ZrTa2Rh9 (P-3m1)

This crystal was built from TaRh3 (Pm-3m) by replacing 33.3% of the Ta by Zr in an ordered pattern.

How was it computed?
r2SCAN: meta-GGA DFT (our DFT code), gave the structure
HSE06: hybrid DFT (our DFT code), relaxed for itself
PBEsol: plane-wave DFT (our DFT code), relaxed for itself

Computing times, on virtual CPUs of a shared AMD EPYC server
Method | k-points | One run
r2SCAN (our DFT code) | 7×7×5 | 64 s on 1 CPU
PBEsol (our DFT code) | 7×7×5 | 35 s on 1 CPU
mBEEF (VASP) | 7×7×5 | not given
r2SCAN+SOC (our DFT code) | 7×7×5 | 67 s on 2 CPUs
HSE06 (our DFT code) | 7×7×5 | 51 s on 8 CPUs
One run is the wall time to compute the 12-atom cell from scratch, at fixed geometry with those k-points, plus any analysis of its bands, orbitals and charges, which differs between methods.

HSE06 tends to make a metal's bands too wide and its moments too large, so a GGA is often nearer to measurement. The density of states is a broadened average over interpolated bands, and can be 20% or more from the value at the Fermi level itself.

Where are the atoms?
The crystal is trigonal (P-3m1). Its primitive cell in extended XYZ format, in Å:
12
Lattice="3.8847 0 3.8847 0 3.8847 3.8847 -3.8849 -3.8849 3.8849" pbc="T T T"
Rh 0 1.942 1.942
Rh -0.002 1.916 5.853
Rh 0.002 -1.916 5.801
Rh 1.942 0 1.942
Rh 1.916 -0.002 5.853
Rh -1.916 0.002 5.801
Rh -1.916 -1.916 3.882
Rh 1.942 1.942 3.885
Rh 1.916 1.916 7.772
Zr 0 0 0
Ta 0.011 0.011 3.874
Ta -0.011 -0.011 7.78

What does the calculation predict?
Property | Method and value
Formation energy (eV/atom) | r2SCAN gives −0.686, HSE06 gives −0.843, PBEsol gives −0.655
Volume per atom (Å³) | r2SCAN gives 14.66, HSE06 gives 14.47, PBEsol gives 14.43
Bulk modulus (GPa) | HSE06 gives 276, PBEsol gives 274
Density of states within 0.4 eV of E_F (states/eV per atom) | r2SCAN gives 0.63, HSE06 gives 0.41, PBEsol gives 0.68

It has no band gap in r2SCAN, and the states at the Fermi level are mainly Rh d. It has none in HSE06 either.

What is known of its stability?
At 0 K, r2SCAN finds no imaginary vibration at the zone centre. Its r2SCAN energy of mixing from TaRh3 and ZrRh3 in the Pm-3m structure is −6 meV/atom.